Relaxed structures: LaPt

In LaPt, every Pt atom was replaced by Ni, Pd or Au. Each began in the structure of LaPt, and the atoms and the lattice relaxed within its symmetry.

LaPt (P63/mmc), relaxed in r2SCAN (our DFT code):
{"group": "P6_3/mmc", "cell": {"a": 4.629, "c": 5.736}, "sites": [["La", "2c", "1/3", "2/3", 0.25], ["Pt", "2a", 0, 0, 0]]}

LaPt (P63/mmc), relaxed in LDA (our DFT code):
{"group": "P6_3/mmc", "cell": {"a": 4.546, "c": 5.597}, "sites": [["La", "2c", "1/3", "2/3", 0.25], ["Pt", "2a", 0, 0, 0]]}

LaPt (P63/mmc), relaxed in BEEF-vdW (VASP):
{"group": "P6_3/mmc", "cell": {"a": 4.653, "c": 5.877}, "sites": [["La", "2c", "1/3", "2/3", 0.25], ["Pt", "2a", 0, 0, 0]]}

LaPt (P63/mmc), relaxed in r2SCAN+rVV10 (our DFT code):
{"group": "P6_3/mmc", "cell": {"a": 4.609, "c": 5.699}, "sites": [["La", "2c", "1/3", "2/3", 0.25], ["Pt", "2a", 0, 0, 0]]}

LaPt (P63/mmc), relaxed in HSE12s+SOC (our DFT code):
{"group": "P6_3/mmc", "cell": {"a": 4.647, "c": 5.682}, "sites": [["La", "2c", "1/3", "2/3", 0.25], ["Pt", "2a", 0, 0, 0]]}

LaPt (P63/mmc), relaxed in rev-vdW-DF2 (CP2K):
{"group": "P6_3/mmc", "cell": {"a": 4.649, "c": 5.753}, "sites": [["La", "2c", "1/3", "2/3", 0.25], ["Pt", "2a", 0, 0, 0]]}

LaNi (P63/mmc), relaxed in r2SCAN (our DFT code):
{"group": "P6_3/mmc", "cell": {"a": 4.623, "c": 4.976}, "sites": [["La", "2c", "1/3", "2/3", 0.25], ["Ni", "2a", 0, 0, 0]]}

LaNi (P63/mmc), relaxed in LDA (our DFT code):
{"group": "P6_3/mmc", "cell": {"a": 4.499, "c": 4.869}, "sites": [["La", "2c", "1/3", "2/3", 0.25], ["Ni", "2a", 0, 0, 0]]}

LaNi (P63/mmc), relaxed in BEEF-vdW (VASP):
{"group": "P6_3/mmc", "cell": {"a": 4.647, "c": 5.139}, "sites": [["La", "2c", "1/3", "2/3", 0.25], ["Ni", "2a", 0, 0, 0]]}

LaNi (P63/mmc), relaxed in r2SCAN+rVV10 (our DFT code):
{"group": "P6_3/mmc", "cell": {"a": 4.602, "c": 4.935}, "sites": [["La", "2c", "1/3", "2/3", 0.25], ["Ni", "2a", 0, 0, 0]]}

LaNi (P63/mmc), relaxed in HSE06 (our DFT code):
{"group": "P6_3/mmc", "cell": {"a": 4.574, "c": 5.143}, "sites": [["La", "2c", "1/3", "2/3", 0.25], ["Ni", "2a", 0, 0, 0]]}

LaNi (P63/mmc), relaxed in HSE12s+SOC (our DFT code):
{"group": "P6_3/mmc", "cell": {"a": 4.563, "c": 5.183}, "sites": [["La", "2c", "1/3", "2/3", 0.25], ["Ni", "2a", 0, 0, 0]]}

LaPd (P63/mmc), relaxed in r2SCAN (our DFT code):
{"group": "P6_3/mmc", "cell": {"a": 4.64, "c": 5.766}, "sites": [["La", "2c", "1/3", "2/3", 0.25], ["Pd", "2a", 0, 0, 0]]}

LaPd (P63/mmc), relaxed in PBEsol (Quantum ESPRESSO):
{"group": "P6_3/mmc", "cell": {"a": 4.592, "c": 5.654}, "sites": [["La", "2c", "1/3", "2/3", 0.25], ["Pd", "2a", 0, 0, 0]]}

LaPd (P63/mmc), relaxed in LDA (our DFT code):
{"group": "P6_3/mmc", "cell": {"a": 4.55, "c": 5.577}, "sites": [["La", "2c", "1/3", "2/3", 0.25], ["Pd", "2a", 0, 0, 0]]}

LaPd (P63/mmc), relaxed in BEEF-vdW (VASP):
{"group": "P6_3/mmc", "cell": {"a": 4.659, "c": 5.963}, "sites": [["La", "2c", "1/3", "2/3", 0.25], ["Pd", "2a", 0, 0, 0]]}

LaPd (P63/mmc), relaxed in r2SCAN+rVV10 (our DFT code):
{"group": "P6_3/mmc", "cell": {"a": 4.62, "c": 5.716}, "sites": [["La", "2c", "1/3", "2/3", 0.25], ["Pd", "2a", 0, 0, 0]]}

LaPd (P63/mmc), relaxed in HSE06 (our DFT code):
{"group": "P6_3/mmc", "cell": {"a": 4.646, "c": 5.797}, "sites": [["La", "2c", "1/3", "2/3", 0.25], ["Pd", "2a", 0, 0, 0]]}

LaPd (P63/mmc), relaxed in HSE12s+SOC (our DFT code):
{"group": "P6_3/mmc", "cell": {"a": 4.647, "c": 5.822}, "sites": [["La", "2c", "1/3", "2/3", 0.25], ["Pd", "2a", 0, 0, 0]]}

LaPd (P63/mmc), relaxed in rev-vdW-DF2 (CP2K):
{"group": "P6_3/mmc", "cell": {"a": 4.65, "c": 5.803}, "sites": [["La", "2c", "1/3", "2/3", 0.25], ["Pd", "2a", 0, 0, 0]]}

LaAu (P63/mmc), relaxed in r2SCAN (our DFT code):
{"group": "P6_3/mmc", "cell": {"a": 4.407, "c": 7.227}, "sites": [["Au", "2a", 0, 0, 0], ["La", "2c", "1/3", "2/3", 0.25]]}

LaAu (P63/mmc), relaxed in PBEsol (Quantum ESPRESSO):
{"group": "P6_3/mmc", "cell": {"a": 4.42, "c": 6.869}, "sites": [["Au", "2a", 0, 0, 0], ["La", "2c", "1/3", "2/3", 0.25]]}

LaAu (P63/mmc), relaxed in LDA (our DFT code) (doubtful: it relaxed to a cell whose proportions differ from the given one's by over 8%):
{"group": "P6_3/mmc", "cell": {"a": 4.408, "c": 6.694}, "sites": [["Au", "2a", 0, 0, 0], ["La", "2c", "1/3", "2/3", 0.25]]}

LaAu (P63/mmc), relaxed in BEEF-vdW (VASP):
{"group": "P6_3/mmc", "cell": {"a": 4.435, "c": 7.396}, "sites": [["Au", "2a", 0, 0, 0], ["La", "2c", "1/3", "2/3", 0.25]]}

LaAu (P63/mmc), relaxed in r2SCAN+rVV10 (our DFT code):
{"group": "P6_3/mmc", "cell": {"a": 4.381, "c": 7.185}, "sites": [["Au", "2a", 0, 0, 0], ["La", "2c", "1/3", "2/3", 0.25]]}

LaAu (P63/mmc), relaxed in HSE06 (our DFT code):
{"group": "P6_3/mmc", "cell": {"a": 4.403, "c": 7.312}, "sites": [["Au", "2a", 0, 0, 0], ["La", "2c", "1/3", "2/3", 0.25]]}

LaAu (P63/mmc), relaxed in HSE12s+SOC (our DFT code):
{"group": "P6_3/mmc", "cell": {"a": 4.458, "c": 7.118}, "sites": [["Au", "2a", 0, 0, 0], ["La", "2c", "1/3", "2/3", 0.25]]}

LaAu (P63/mmc), held on the lattice of LaPt, relaxed in r2SCAN (our DFT code):
{"group": "P6_3/mmc", "cell": {"a": 4.629, "c": 5.735}, "sites": [["Au", "2a", 0, 0, 0], ["La", "2c", "1/3", "2/3", 0.25]]}

LaAu (P63/mmc), held on the lattice of LaPt, relaxed in PBEsol (Quantum ESPRESSO):
{"group": "P6_3/mmc", "cell": {"a": 4.582, "c": 5.64}, "sites": [["Au", "2a", 0, 0, 0], ["La", "2c", "1/3", "2/3", 0.25]]}

LaAu (P63/mmc), held on the lattice of LaPt, relaxed in LDA (our DFT code):
{"group": "P6_3/mmc", "cell": {"a": 4.546, "c": 5.598}, "sites": [["Au", "2a", 0, 0, 0], ["La", "2c", "1/3", "2/3", 0.25]]}

LaAu (P63/mmc), held on the lattice of LaPt, relaxed in BEEF-vdW (VASP):
{"group": "P6_3/mmc", "cell": {"a": 4.653, "c": 5.877}, "sites": [["Au", "2a", 0, 0, 0], ["La", "2c", "1/3", "2/3", 0.25]]}

LaAu (P63/mmc), held on the lattice of LaPt, relaxed in r2SCAN+rVV10 (our DFT code):
{"group": "P6_3/mmc", "cell": {"a": 4.609, "c": 5.699}, "sites": [["Au", "2a", 0, 0, 0], ["La", "2c", "1/3", "2/3", 0.25]]}

LaAu (P63/mmc), held on the lattice of LaPt, relaxed in HSE06 (our DFT code):
{"group": "P6_3/mmc", "cell": {"a": 4.635, "c": 5.717}, "sites": [["Au", "2a", 0, 0, 0], ["La", "2c", "1/3", "2/3", 0.25]]}

LaAu (P63/mmc), held on the lattice of LaPt, relaxed in HSE12s+SOC (our DFT code):
{"group": "P6_3/mmc", "cell": {"a": 4.647, "c": 5.682}, "sites": [["Au", "2a", 0, 0, 0], ["La", "2c", "1/3", "2/3", 0.25]]}
